Computed properties of MgRh3B (Amm2)

The starting structure is a calculated one from the Alexandria database (agm003038552).

How was it computed?
r2SCAN: meta-GGA DFT (our DFT code), gave the structure
HSE06: hybrid DFT (our DFT code), relaxed for itself

Computing times, on virtual CPUs of a shared AMD EPYC server
Method | k-points | One run
r2SCAN (our DFT code) | 12×8×8 | 69 s on 1 CPU
r2SCAN (VASP) | 12×8×8 | not given
SCAN (VASP) | 12×8×8 | not given
TM (VASP) | 12×8×8 | not given
HSE06 (our DFT code) | 10×7×7 | 51 s on 4 CPUs
HISS (our DFT code) | 10×7×7 | 52 s on 4 CPUs
One run is the wall time to compute the 5-atom cell from scratch, at fixed geometry with those k-points, plus any analysis of its bands, orbitals and charges, which differs between methods.

The plasma energy is the unscreened one, from the bands' slopes on the Fermi surface, which was sampled on a fine grid of its own, and not on the k-mesh. It is not the plasmon's energy, which is shifted by transitions between bands. Among metals that have been measured, Drude fits to optical data mostly come within 10% of such values for simple and noble metals. They are up to about 40% lower for transition metals and their compounds, and lower still for strongly correlated ones. The mean over directions is a root mean square. The product ρλ of resistivity and mean free path follows from the Fermi surface alone, which was sampled on a fine grid of its own, and not on the k-mesh. It assumes one mean free path λ for all electrons, and gives neither ρ nor λ by itself. The smaller it is, the less resistivity a thin film's or wire's surfaces add. As a guide to real films it is rough: among metals that have been measured, fits to resistivity against thickness match it for some, and are larger for most, at times tenfold. The mean over directions is a harmonic one. HSE06 tends to make a metal's bands too wide and its moments too large, so a GGA is often nearer to measurement.

Where are the atoms?
The crystal is orthorhombic, Amm2 (No. 38), with a = 2.889 Å, b = 5.602 Å, c = 8.165 Å. Its sites are B 2a (0, 0, 0.294); Mg 2a (0, 0, 0.999); Rh 2a (0, 0, 0.535), 4e (1/2, 0.257, 0.262).

What does the calculation predict?
Method | Formation energy (eV/atom) | Volume per atom (Å³) | Drude plasma energy (mean over directions), in eV | Resistivity times mean free path, ρλ (mean over directions), in 10⁻¹⁶ Ω m²
r2SCAN | −0.400 | 13.21 | 5.32 | 8.39
HSE06 | −0.501 | 13.04 | n/a | n/a

It has no band gap in r2SCAN, and the states at the Fermi level are mainly Rh d. It has none in HSE06 or HISS either.

What is known of its stability?
At 0 K, PBEsol in our DFT code finds no imaginary vibration in a supercell of 225 atoms.